Cubic ScZrAu4 from first principles

This crystal was derived from ScZrCu4 (F-43m) by replacing Cu by Au.

r2SCAN: meta-GGA DFT (our DFT code), gave the structure
HSE06: hybrid DFT (our DFT code), relaxed for itself

Computing times, on virtual CPUs of a shared AMD EPYC server
Method | k-points | One run
r2SCAN (our DFT code) | 9×9×9 | 34 s on 1 CPU
OFR2 (VASP) | 9×9×9 | not given
SCAN (VASP) | 9×9×9 | not given
HSE12 (our DFT code) | 7×7×7 | 54 s on 6 CPUs
HSE06 (our DFT code) | 7×7×7 | 46 s on 6 CPUs
One run is the wall time to compute the 6-atom cell from scratch, at fixed geometry with those k-points, plus any analysis of its bands, orbitals and charges, which differs between methods.

A machine-learned potential finds that this structure, once disturbed, distorts and gains at least 343 meV per atom. The plasma energy is the unscreened one, from the bands' slopes on the Fermi surface, which was sampled on a fine grid of its own, and not on the k-mesh. It is not the plasmon's energy, which is shifted by transitions between bands. Among metals that have been measured, Drude fits to optical data mostly come within 10% of such values for simple and noble metals. They are up to about 40% lower for transition metals and their compounds, and lower still for strongly correlated ones. Spin-orbit coupling can matter with Au: in tests on metals with 5d elements, it lowered the plasma energy by 5% typically and 17% at most. The product ρλ of resistivity and mean free path follows from the Fermi surface alone, which was sampled on a fine grid of its own, and not on the k-mesh. It assumes one mean free path λ for all electrons, and gives neither ρ nor λ by itself. The smaller it is, the less resistivity a thin film's or wire's surfaces add. As a guide to real films it is rough: among metals that have been measured, fits to resistivity against thickness match it for some, and are larger for most, at times tenfold. Spin-orbit coupling can matter with Au: in tests on W and Pt, it raised ρλ by 10 to 25%. HSE06 tends to make a metal's bands too wide and its moments too large, so a GGA is often nearer to measurement.

data_ScZrAu4
_symmetry_space_group_name_H-M 'F-43m'
_symmetry_Int_Tables_number 216
_cell_length_a 7.737
_cell_length_b 7.737
_cell_length_c 7.737
_cell_angle_alpha 90
_cell_angle_beta 90
_cell_angle_gamma 90
loop_
_atom_site_label
_atom_site_fract_x
_atom_site_fract_y
_atom_site_fract_z
Sc1 0 0 0
Au1 0.1248 0.1248 0.6248
Zr1 0.25 0.25 0.25

Property | Method and value
Formation energy (eV/atom) | r2SCAN gives −0.270, HSE06 gives −0.238
Volume per atom (Å³) | r2SCAN gives 19.30, HSE06 gives 19.42
Drude plasma energy (mean over directions), in eV | r2SCAN gives 3.24
Resistivity times mean free path, ρλ (mean over directions), in 10⁻¹⁶ Ω m² | r2SCAN gives 10.1

It has no band gap in r2SCAN, and the states at the Fermi level are mainly Zr d and Sc d. It has none in HSE12 or HSE06 either. SCAN in the program VASP disagrees on the formation energy, giving −0.422 eV/atom.

At 0 K, PBEsol in our DFT code finds it unstable, with imaginary vibration at the zone centre (down to 53i cm⁻¹).